Relaxed structures: InGa3Sb4

In InGa3Sb4, one Ga atom in 12 (site 2 of 3) was replaced by Sn or Hg. All runs used one cell of 32 atoms, in which the atoms and the lattice relaxed.

Sn substituting for Ga (site 2 of 3) in InGa3Sb4 (R3m), 1 in 12, relaxed in LDA:
{"group": "R3m", "cell": {"a": 8.787, "c": 42.739}, "sites": [["Ga", "3a", 0, 0, 0.248], ["Ga", "3a", 0, 0, 0.7514], ["Ga", "9b", 0.0004, 0.5002, 0.7505], ["Ga", "9b", 0.0046, 0.5023, 0.5007], ["Ga", "9b", 0.169, 0.338, 0.5815], ["In", "3a", 0, 0, 0.0002], ["In", "9b", 0.0002, 0.5001, 0.0004], ["Sb", "3a", 0, 0, 0.0653], ["Sb", "3a", 0, 0, 0.3093], ["Sb", "3a", 0, 0, 0.5653], ["Sb", "3a", 0, 0, 0.8131], ["Sb", "9b", 0, 0.5, 0.3094], ["Sb", "9b", 0.0179, 0.509, 0.8123], ["Sb", "9b", 0.1671, 0.3342, 0.3991], ["Sb", "9b", 0.1672, 0.3344, 0.8954], ["Sn", "3a", 0, 0, 0.4998]]}

Hg substituting for Ga (site 2 of 3) in InGa3Sb4 (R3m), 1 in 12, relaxed in LDA:
{"group": "R3m", "cell": {"a": 8.703, "c": 42.962}, "sites": [["Ga", "3a", 0, 0, 0.2524], ["Ga", "3a", 0, 0, 0.7473], ["Ga", "9b", 0.0004, 0.5002, 0.7481], ["Ga", "9b", 0.0032, 0.5016, 0.2521], ["Ga", "9b", 0.1678, 0.3357, 0.3329], ["Hg", "3a", 0, 0, 0.0003], ["In", "3a", 0, 0, 0.5009], ["In", "9b", 0.0003, 0.5001, 0.5011], ["Sb", "3a", 0, 0, 0.0632], ["Sb", "3a", 0, 0, 0.3136], ["Sb", "3a", 0, 0, 0.5648], ["Sb", "3a", 0, 0, 0.8085], ["Sb", "9b", 0.0006, 0.5003, 0.566], ["Sb", "9b", 0.0007, 0.5003, 0.061], ["Sb", "9b", 0.0068, 0.5034, 0.3127], ["Sb", "9b", 0.1671, 0.3343, 0.1423]]}
